Relaxed structures: WMoSe4

In WMoSe4, every Se atom was replaced by S or Te. Each began in the structure of WMoSe4, and the atoms and the lattice relaxed within its symmetry.

WMoS4 (P-6m2), held on the lattice of WMoSe4, relaxed in rVV10:
{"group": "P-6m2", "cell": {"a": 3.354, "c": 13.155}, "sites": [["Mo", "1a", 0, 0, 0], ["S", "2g", 0, 0, 0.3826], ["S", "2h", "1/3", "2/3", 0.1171], ["W", "1d", "1/3", "2/3", 0.5]]}
